Relaxed structures: BaAg2As2

One point defect at a time was put into BaAg2As2: As vacancy; Ag-on-As antisite; Ba vacancy. The perfect cell has 25 atoms. Its lattice was held, and the atoms relaxed.

BaAg2As2 (I4/mmm), relaxed in PBE:
{"group": "I4/mmm", "cell": {"a": 4.582, "c": 11.42}, "sites": [["Ag", "4d", 0, 0.5, 0.25], ["As", "4e", 0, 0, 0.3841], ["Ba", "2a", 0, 0, 0]]}

A neutral As vacancy in BaAg2As2 (I4/mmm), 25-atom cell, relaxed in PBE:
{"group": "I4", "cell": {"a": 10.245, "c": 11.42}, "sites": [["Ag", "4b", 0, 0.5, 0.2462], ["Ag", "8c", 0.0922, 0.1977, 0.2509], ["Ag", "8c", 0.0929, 0.1809, 0.7499], ["As", "2a", 0, 0, 0.3879], ["As", "8c", 0.0969, 0.6974, 0.8863], ["As", "8c", 0.1141, 0.6937, 0.1162], ["Ba", "2a", 0, 0, 0.0054], ["Ba", "8c", 0.1011, 0.7018, 0.4963]]}

A neutral Ag-on-As antisite in BaAg2As2 (I4/mmm), 25-atom cell, relaxed in PBE:
{"group": "I4", "cell": {"a": 10.245, "c": 11.42}, "sites": [["Ag", "2a", 0, 0, 0.6031], ["Ag", "4b", 0, 0.5, 0.2472], ["Ag", "8c", 0.0981, 0.2013, 0.2512], ["Ag", "8c", 0.0986, 0.1925, 0.7536], ["As", "2a", 0, 0, 0.3787], ["As", "8c", 0.0986, 0.698, 0.8871], ["As", "8c", 0.1085, 0.6965, 0.1162], ["Ba", "2a", 0, 0, 0.0019], ["Ba", "8c", 0.1011, 0.6971, 0.4974]]}

A neutral Ba vacancy in BaAg2As2 (I4/mmm), 25-atom cell, relaxed in PBE:
{"group": "I4/m", "cell": {"a": 10.245, "c": 11.42}, "sites": [["Ag", "4d", 0, 0.5, 0.25], ["Ag", "16i", 0.0933, 0.1936, 0.2408], ["As", "4e", 0, 0, 0.3883], ["As", "16i", 0.105, 0.6971, 0.114], ["Ba", "8h", 0.1031, 0.6988, 0.5]]}
